Computed properties of CrPdNi6 (P4/mmm)

The starting structure is a calculated one from the Alexandria database (agm003774745).

Method
Structure relaxed by PBEsol in the program VASP. Also run on that structure: r2SCAN (VASP). Relaxed separately: the machine-learned potential PET-OMat-S.

Computing times, on virtual CPUs of a shared Intel Xeon server
Method | k-points | One run
PBEsol (VASP) | 7×7×7 | not given
r2SCAN (VASP) | 7×7×7 | not given
PET-OMat-S | n/a | under 1 s on 1 CPU
PBEsol+DMFT (w2dynamics) | 14×14×8 | 47 min on 4 CPUs
One run is the wall time to compute the 16-atom cell from scratch, at fixed geometry with those k-points, plus any analysis of its bands, orbitals and charges, which differs between methods. DMFT's k-points and times are for primitive cells, which can have fewer atoms, and one run covers its bands and all the iterations of its loop.

The density of states is a broadened average over interpolated bands, and can be 20% or more from the value at the Fermi level itself. Bulk CrPdNi6 was computed with one antiparallel order, which can lower its symmetry. At its relaxed geometry under PBEsol, the parallel order ends about 25 meV per magnetic atom higher, and no other order was tried.

Structure
Tetragonal, P4/mmm (No. 123), with a = 3.524 Å, c = 7.070 Å
Cr 1a (0, 0, 0)
Ni 1c (1/2, 1/2, 0), 1d (1/2, 1/2, 1/2), 4i (0, 1/2, 0.237)
Pd 1b (0, 0, 1/2)

Stability
At 0 K, PET-OMat-S finds no imaginary vibration in a supercell of 64 atoms.

Properties
Property | PBEsol | PET-OMat-S | r2SCAN
Formation energy (eV/atom) | 0.006 | 0.011 | n/a
Spin moment per atom (μB) | 0.00 | n/a | 0.35
Volume per atom (Å³) | 10.98 | 11.45 | n/a
Bulk modulus (GPa) | n/a | 188 | n/a
Density of states within 0.4 eV of E_F (states/eV per atom) | 1.54 | n/a | 1.16

It has no band gap in PBEsol, and the states at the Fermi level are mainly Ni d. Dynamical mean-field theory (PBEsol+DMFT in w2dynamics; U = 4.5 eV and J = 0.7 eV on Cr d; U = 8.5 eV and J = 0.93 eV on Ni d; U = 5.1 eV and J = 0.7 eV on Pd d) describes the paramagnet at 600 K. Such results depend on U and J. The paramagnet is a metal whose quasiparticles are damped, so its mass enhancement is rough. It has a mass enhancement of 2.0 and unscreened d moments of up to 1.4 μB.